Orthorhombic Cu2ZnSiSe2Te2 from first principles

The starting structure is a calculated one from the Open Quantum Materials Database.

Method
Structure relaxed by HSE06 in the program VASP. Relaxed separately: r2SCAN (VASP) and the machine-learned potential PET-OMAD-S.

Computing times, on virtual CPUs of a shared Intel Xeon server
Method | k-points | One run
HSE06 (VASP) | 3×3×3 | 6.8 min on 12 CPUs
r2SCAN (VASP) | 8×8×8 | 4.1 min on 12 CPUs
LAK (VASP) | 8×8×8 | 12 min on 6 CPUs
HSEsol (VASP) | 3×3×3 | 3.7 min on 16 CPUs
PET-OMAD-S | n/a | under 1 s on 1 CPU
One run is the wall time to compute the 8-atom cell from scratch, at fixed geometry with those k-points, plus any analysis of its bands, orbitals and charges, which differs between methods. Semilocal runs correct the energies, forces and stresses of HSE06 (VASP) and HSEsol (VASP) for a coarse k-mesh, and a single run's time leaves them out.

Spin-orbit coupling is left out of the properties listed below, though the crystal holds Te. The HSE06 k-mesh is coarse, which can put its gap about 0.05 eV off.

Structure
The crystal is orthorhombic (Fmm2). Its primitive cell in fractional coordinates:
a, b, c = 7.097, 7.049, 5.78 Å; α, β, γ = 66.32°, 65.45°, 48.23°
Si 0.2701 0.2701 0.7299
Cu 0.4998 0.4998 0.0002
Cu 0.9998 0.9998 0.5002
Zn 0.7696 0.7696 0.2304
Se 0.621 0.1554 0.379
Se 0.1554 0.621 0.8446
Te 0.3766 0.8967 0.1033
Te 0.8967 0.3766 0.6234

Properties
Property | Method and value
Band gap (eV) | HSE06 gives 1.04, r2SCAN gives 0.35
Formation energy (eV/atom) | HSE06 gives −0.408, r2SCAN gives −0.337, PET-OMAD-S gives −0.235
Volume per atom (Å³) | HSE06 gives 24.10, r2SCAN gives 23.81, PET-OMAD-S gives 23.37
Bulk modulus (GPa) | PET-OMAD-S gives 62
Harmonic-mean electron mass (m_e) | r2SCAN gives 0.232
Harmonic-mean hole mass (m_e) | r2SCAN gives 0.24

In HSE06 the gap is indirect; the valence edge is mainly Te p and Cu d. PBEsol in the program VASP disagrees on the band gap, giving 0.03 eV. LDA in the program GPAW disagrees on the band gap, giving 0.06 eV.

Stability
At 0 K, PET-OMAD-S finds no imaginary vibration in a supercell of 64 atoms.